Relaxed structures: WRuO4

Films of WRuO4 with (100) faces were cut to different thicknesses. Each has the bulk's composition, and bare surfaces. The in-plane lattice was held at the bulk's, and all atoms relaxed.

The (100) surface of WRuO4 (P-421m), 4.8 Å film, relaxed in PBEsol:
12
Lattice="4.7581 0 0 0 5.6693 0 0 0 17.4201" pbc="T T F"
O 4.07 0.551 6.595
O 3.549 3.539 6.609
Ru 4.75 2.202 7.544
W 4.46 4.75 7.608
O 1.084 0.653 8.298
O 1.12 3.661 8.36
O 3.499 2.009 9.06
O 3.463 5.016 9.122
W 2.081 0.92 9.812
Ru 2.371 3.467 9.876
O 1.17 2.131 10.811
O 1.69 5.118 10.825

The (100) surface of WRuO4 (P-421m), 7.1 Å film, relaxed in PBEsol:
18
Lattice="4.7581 0 0 0 5.6693 0 0 0 19.8015" pbc="T T F"
O 4.609 0.521 6.3
O 3.978 3.572 6.575
Ru 0.142 2.039 7.58
W 4.625 4.917 7.603
O 1.095 3.643 8.338
O 1.237 0.574 8.405
O 3.569 2.136 8.976
O 3.399 5.087 9.004
W 2.379 1.01 9.901
Ru 2.379 3.557 9.901
O 1.189 2.136 10.825
O 1.359 5.087 10.798
O 3.521 0.574 11.396
O 3.664 3.643 11.464
Ru 4.616 2.039 12.221
W 0.133 4.917 12.199
O 0.78 3.572 13.226
O 0.149 0.521 13.502

The (100) surface of WRuO4 (P-421m), 9.5 Å film, relaxed in PBEsol:
24
Lattice="4.7581 0 0 0 5.6693 0 0 0 22.1829" pbc="T T F"
O 4.493 0.476 6.29
O 3.872 3.53 6.556
Ru 4.757 1.987 7.582
W 4.508 4.876 7.593
O 0.954 3.587 8.344
O 1.075 0.532 8.449
O 3.388 2.027 8.908
O 3.26 5.02 8.972
Ru 2.264 3.475 9.859
W 2.272 0.891 9.951
O 1.271 5.023 10.833
O 1.193 2.102 10.879
O 3.572 3.567 11.304
O 3.65 0.647 11.35
W 4.651 4.779 12.232
Ru 4.643 2.194 12.324
O 0.881 0.65 13.211
O 1.008 3.643 13.275
O 3.454 5.137 13.734
O 3.333 2.083 13.839
W 2.129 0.794 14.59
Ru 2.378 3.683 14.601
O 1.493 2.139 15.627
O 2.114 5.193 15.893
